Computed properties of Ni3B (Cmcm)

The starting structure is a calculated one from the Alexandria database (agm003296424).

Our DFT code relaxed the cell in r2SCAN, with our DFT code's soft PAW datasets, plane waves to 500 eV, Gaussian smearing of 0.1 eV. That geometry also served for the hybrid HSE06 (our DFT code). A copy was also relaxed with PBEsol (our DFT code) and the machine-learned potential SevenNet-l3i5.

Computing times, on virtual CPUs of a shared Intel Xeon server
Method | k-points | One run
r2SCAN (our DFT code) | 14×14×6 | 3.2 min on 1 CPU
r2SCAN (VASP) | 14×14×6 | not given
PBEsol (our DFT code) | 14×14×6 | 2.1 min on 1 CPU
r2SCAN (our DFT code, second run) | 14×14×6 | 2.5 min on 2 CPUs
HSE06 (our DFT code) | 13×13×6 | 82 s on 12 CPUs
HSEsol (our DFT code) | 13×13×6 | 75 s on 12 CPUs
SevenNet-l3i5 | n/a | under 1 s on 1 CPU
One run is the wall time to compute the 8-atom cell from scratch, at fixed geometry with those k-points, plus any analysis of its bands, orbitals and charges, which differs between methods.

The properties listed below are for a state with no moment on Ni. HSE06 tends to make a metal's bands too wide and its moments too large, so a GGA is often nearer to measurement. The density of states is a broadened average over interpolated bands, and can be 20% or more from the value at the Fermi level itself.

Property | r2SCAN | HSE06 | PBEsol | SevenNet-l3i5
Formation energy (eV/atom) | −0.209 | n/a | −0.271 | −0.267
Volume per atom (Å³) | 9.14 | n/a | 9.08 | 9.33
Bulk modulus (GPa) | n/a | n/a | 246 | 222
Density of states at E_F (states/eV per atom) | 0.64 | 0.38 | 0.67 | n/a
Shear modulus (GPa) | n/a | n/a | 73 | 75
Debye temperature from elasticity (K) | n/a | n/a | 472 | 479
Highest phonon at Γ (cm⁻¹) | n/a | n/a | 607 | 574

It has no band gap in r2SCAN, and the states at the Fermi level are mainly Ni d. It has none in HSE06 or HSEsol either.

A sample of this composition has been made, with a cell that fits Pnma (Shahbazi et al., 2018).

At 0 K, PBEsol finds no imaginary vibration at the zone centre.

The crystal is orthorhombic, Cmcm (No. 63), with a = 2.722 Å, b = 8.090 Å, c = 6.643 Å. Its sites are B 4c (0, 0.239, 1/4); Ni 4c (0, 0.076, 3/4), 8f (0, 0.639, 0.064).